Relaxed structures: LuCuO2

In LuCuO2, every Cu atom was replaced by Li, Ag or Au. Each began in the structure of LuCuO2, and the atoms and the lattice relaxed within its symmetry.

LuCuO2 (P63/mmc), relaxed in optB88-vdW+U (VASP):
{"group": "P6_3/mmc", "cell": {"a": 3.433, "c": 11.496}, "sites": [["Cu", "2c", "1/3", "2/3", 0.25], ["Lu", "2a", 0, 0, 0], ["O", "4f", "1/3", "2/3", 0.0912]]}

LuCuO2 (P63/mmc), relaxed in mBEEF (VASP):
{"group": "P6_3/mmc", "cell": {"a": 3.432, "c": 11.524}, "sites": [["Cu", "2c", "1/3", "2/3", 0.25], ["Lu", "2a", 0, 0, 0], ["O", "4f", "1/3", "2/3", 0.0904]]}

LuCuO2 (P63/mmc), relaxed in r2SCAN+D3(BJ) (our DFT code):
{"group": "P6_3/mmc", "cell": {"a": 3.412, "c": 11.363}, "sites": [["Cu", "2c", "1/3", "2/3", 0.25], ["Lu", "2a", 0, 0, 0], ["O", "4f", "1/3", "2/3", 0.0907]]}

LuLiO2 (P63/mmc), unstable to distortion according to a learned potential, relaxed in r2SCAN (our DFT code):
{"group": "P6_3/mmc", "cell": {"a": 3.379, "c": 11.467}, "sites": [["Li", "2c", "1/3", "2/3", 0.25], ["Lu", "2a", 0, 0, 0], ["O", "4f", "1/3", "2/3", 0.0956]]}

LuLiO2 (P63/mmc), unstable to distortion according to a learned potential, relaxed in PBEsol (our DFT code):
{"group": "P6_3/mmc", "cell": {"a": 3.364, "c": 11.453}, "sites": [["Li", "2c", "1/3", "2/3", 0.25], ["Lu", "2a", 0, 0, 0], ["O", "4f", "1/3", "2/3", 0.0955]]}

LuLiO2 (P63/mmc), unstable to distortion according to a learned potential, relaxed in optB88-vdW+U (VASP):
{"group": "P6_3/mmc", "cell": {"a": 3.395, "c": 11.547}, "sites": [["Li", "2c", "1/3", "2/3", 0.25], ["Lu", "2a", 0, 0, 0], ["O", "4f", "1/3", "2/3", 0.0957]]}

LuLiO2 (P63/mmc), unstable to distortion according to a learned potential, relaxed in mBEEF (VASP):
{"group": "P6_3/mmc", "cell": {"a": 3.39, "c": 11.401}, "sites": [["Li", "2c", "1/3", "2/3", 0.25], ["Lu", "2a", 0, 0, 0], ["O", "4f", "1/3", "2/3", 0.0967]]}

LuLiO2 (P63/mmc), unstable to distortion according to a learned potential, relaxed in r2SCAN+D3(BJ) (our DFT code):
{"group": "P6_3/mmc", "cell": {"a": 3.367, "c": 11.433}, "sites": [["Li", "2c", "1/3", "2/3", 0.25], ["Lu", "2a", 0, 0, 0], ["O", "4f", "1/3", "2/3", 0.0959]]}

LuLiO2 (P63/mmc), unstable to distortion according to a learned potential, relaxed in HSE06 (our DFT code):
{"group": "P6_3/mmc", "cell": {"a": 3.392, "c": 11.44}, "sites": [["Li", "2c", "1/3", "2/3", 0.25], ["Lu", "2a", 0, 0, 0], ["O", "4f", "1/3", "2/3", 0.0959]]}

LuLiO2 (P63/mmc), unstable to distortion according to a learned potential, relaxed in PBEsol+U+D3 (SIESTA):
{"group": "P6_3/mmc", "cell": {"a": 3.352, "c": 11.536}, "sites": [["Li", "2c", "1/3", "2/3", 0.25], ["Lu", "2a", 0, 0, 0], ["O", "4f", "1/3", "2/3", 0.0954]]}

LuAgO2 (P63/mmc), relaxed in r2SCAN (our DFT code):
{"group": "P6_3/mmc", "cell": {"a": 3.4, "c": 12.465}, "sites": [["Ag", "2c", "1/3", "2/3", 0.25], ["Lu", "2a", 0, 0, 0], ["O", "4f", "1/3", "2/3", 0.0841]]}

LuAgO2 (P63/mmc), relaxed in optB88-vdW+U (VASP):
{"group": "P6_3/mmc", "cell": {"a": 3.419, "c": 12.516}, "sites": [["Ag", "2c", "1/3", "2/3", 0.25], ["Lu", "2a", 0, 0, 0], ["O", "4f", "1/3", "2/3", 0.0841]]}

LuAgO2 (P63/mmc), relaxed in mBEEF (VASP):
{"group": "P6_3/mmc", "cell": {"a": 3.42, "c": 12.46}, "sites": [["Ag", "2c", "1/3", "2/3", 0.25], ["Lu", "2a", 0, 0, 0], ["O", "4f", "1/3", "2/3", 0.0844]]}

LuAgO2 (P63/mmc), relaxed in r2SCAN+D3(BJ) (our DFT code):
{"group": "P6_3/mmc", "cell": {"a": 3.384, "c": 12.442}, "sites": [["Ag", "2c", "1/3", "2/3", 0.25], ["Lu", "2a", 0, 0, 0], ["O", "4f", "1/3", "2/3", 0.0843]]}

LuAgO2 (P63/mmc), relaxed in HSE06 (our DFT code):
{"group": "P6_3/mmc", "cell": {"a": 3.427, "c": 12.44}, "sites": [["Ag", "2c", "1/3", "2/3", 0.25], ["Lu", "2a", 0, 0, 0], ["O", "4f", "1/3", "2/3", 0.0839]]}

LuAuO2 (P63/mmc), relaxed in r2SCAN (our DFT code):
{"group": "P6_3/mmc", "cell": {"a": 3.447, "c": 12.144}, "sites": [["Au", "2c", "1/3", "2/3", 0.25], ["Lu", "2a", 0, 0, 0], ["O", "4f", "1/3", "2/3", 0.0829]]}

LuAuO2 (P63/mmc), relaxed in PBEsol (our DFT code):
{"group": "P6_3/mmc", "cell": {"a": 3.432, "c": 12.057}, "sites": [["Au", "2c", "1/3", "2/3", 0.25], ["Lu", "2a", 0, 0, 0], ["O", "4f", "1/3", "2/3", 0.0829]]}

LuAuO2 (P63/mmc), relaxed in optB88-vdW+U (VASP):
{"group": "P6_3/mmc", "cell": {"a": 3.462, "c": 12.249}, "sites": [["Au", "2c", "1/3", "2/3", 0.25], ["Lu", "2a", 0, 0, 0], ["O", "4f", "1/3", "2/3", 0.0828]]}

LuAuO2 (P63/mmc), relaxed in mBEEF (VASP):
{"group": "P6_3/mmc", "cell": {"a": 3.485, "c": 12.041}, "sites": [["Au", "2c", "1/3", "2/3", 0.25], ["Lu", "2a", 0, 0, 0], ["O", "4f", "1/3", "2/3", 0.0828]]}

LuAuO2 (P63/mmc), relaxed in r2SCAN+D3(BJ) (our DFT code):
{"group": "P6_3/mmc", "cell": {"a": 3.43, "c": 12.131}, "sites": [["Au", "2c", "1/3", "2/3", 0.25], ["Lu", "2a", 0, 0, 0], ["O", "4f", "1/3", "2/3", 0.083]]}

LuAuO2 (P63/mmc), relaxed in PBEsol+U+D3 (SIESTA):
{"group": "P6_3/mmc", "cell": {"a": 3.404, "c": 12.193}, "sites": [["Au", "2c", "1/3", "2/3", 0.25], ["Lu", "2a", 0, 0, 0], ["O", "4f", "1/3", "2/3", 0.0832]]}
